Relaxed structures: Pb3SnS4

Hydrostatic pressure was applied to Pb3SnS4. The atoms and the lattice relaxed at each pressure.

Pb3SnS4 (Cmmm), at 1.5 GPa, relaxed in r2SCAN (VASP):
{"group": "Cmmm", "cell": {"a": 8.329, "b": 11.776, "c": 4.164}, "sites": [["Pb", "2b", 0, 0.5, 0], ["Pb", "4f", 0.25, 0.25, 0.5], ["S", "4h", 0.2443, 0, 0.5], ["S", "4i", 0, 0.2471, 0], ["Sn", "2a", 0, 0, 0]]}

Pb3SnS4 (Cmmm), at 1.5 GPa, relaxed in PBEsol (VASP):
{"group": "Cmmm", "cell": {"a": 8.231, "b": 11.629, "c": 4.111}, "sites": [["Pb", "2b", 0, 0.5, 0], ["Pb", "4f", 0.25, 0.25, 0.5], ["S", "4h", 0.2439, 0, 0.5], ["S", "4i", 0, 0.2468, 0], ["Sn", "2a", 0, 0, 0]]}

Pb3SnS4 (Cmmm), at 1.5 GPa, relaxed in LDA (CP2K):
{"group": "Cmmm", "cell": {"a": 8.114, "b": 11.466, "c": 4.053}, "sites": [["Pb", "2b", 0, 0.5, 0], ["Pb", "4f", 0.25, 0.25, 0.5], ["S", "4h", 0.245, 0, 0.5], ["S", "4i", 0, 0.2474, 0], ["Sn", "2a", 0, 0, 0]]}

Pb3SnS4 (Cmmm), at 3 GPa, relaxed in r2SCAN (VASP):
{"group": "Cmmm", "cell": {"a": 8.265, "b": 11.679, "c": 4.129}, "sites": [["Pb", "2b", 0, 0.5, 0], ["Pb", "4f", 0.25, 0.25, 0.5], ["S", "4h", 0.2438, 0, 0.5], ["S", "4i", 0, 0.2468, 0], ["Sn", "2a", 0, 0, 0]]}

Pb3SnS4 (Cmmm), at 3 GPa, relaxed in PBEsol (VASP):
{"group": "Cmmm", "cell": {"a": 8.165, "b": 11.539, "c": 4.079}, "sites": [["Pb", "2b", 0, 0.5, 0], ["Pb", "4f", 0.25, 0.25, 0.5], ["S", "4h", 0.2437, 0, 0.5], ["S", "4i", 0, 0.2468, 0], ["Sn", "2a", 0, 0, 0]]}

Pb3SnS4 (Cmmm), at 3 GPa, relaxed in LDA (CP2K):
{"group": "Cmmm", "cell": {"a": 8.06, "b": 11.39, "c": 4.026}, "sites": [["Pb", "2b", 0, 0.5, 0], ["Pb", "4f", 0.25, 0.25, 0.5], ["S", "4h", 0.2448, 0, 0.5], ["S", "4i", 0, 0.2473, 0], ["Sn", "2a", 0, 0, 0]]}

Pb3SnS4 (Cmmm), at 4.5 GPa, relaxed in r2SCAN (VASP):
{"group": "Cmmm", "cell": {"a": 8.21, "b": 11.6, "c": 4.1}, "sites": [["Pb", "2b", 0, 0.5, 0], ["Pb", "4f", 0.25, 0.25, 0.5], ["S", "4h", 0.2436, 0, 0.5], ["S", "4i", 0, 0.2466, 0], ["Sn", "2a", 0, 0, 0]]}

Pb3SnS4 (Cmmm), at 4.5 GPa, relaxed in PBEsol (VASP):
{"group": "Cmmm", "cell": {"a": 8.113, "b": 11.464, "c": 4.051}, "sites": [["Pb", "2b", 0, 0.5, 0], ["Pb", "4f", 0.25, 0.25, 0.5], ["S", "4h", 0.2435, 0, 0.5], ["S", "4i", 0, 0.2467, 0], ["Sn", "2a", 0, 0, 0]]}

Pb3SnS4 (Cmmm), at 4.5 GPa, relaxed in LDA (CP2K):
{"group": "Cmmm", "cell": {"a": 8.012, "b": 11.319, "c": 4.0}, "sites": [["Pb", "2b", 0, 0.5, 0], ["Pb", "4f", 0.25, 0.25, 0.5], ["S", "4h", 0.2446, 0, 0.5], ["S", "4i", 0, 0.2472, 0], ["Sn", "2a", 0, 0, 0]]}

Pb3SnS4 (Cmmm), at 6 GPa, relaxed in r2SCAN (VASP):
{"group": "Cmmm", "cell": {"a": 8.16, "b": 11.527, "c": 4.074}, "sites": [["Pb", "2b", 0, 0.5, 0], ["Pb", "4f", 0.25, 0.25, 0.5], ["S", "4h", 0.2433, 0, 0.5], ["S", "4i", 0, 0.2465, 0], ["Sn", "2a", 0, 0, 0]]}

Pb3SnS4 (Cmmm), at 6 GPa, relaxed in LDA (CP2K):
{"group": "Cmmm", "cell": {"a": 7.962, "b": 11.253, "c": 3.978}, "sites": [["Pb", "2b", 0, 0.5, 0], ["Pb", "4f", 0.25, 0.25, 0.5], ["S", "4h", 0.2445, 0, 0.5], ["S", "4i", 0, 0.2472, 0], ["Sn", "2a", 0, 0, 0]]}
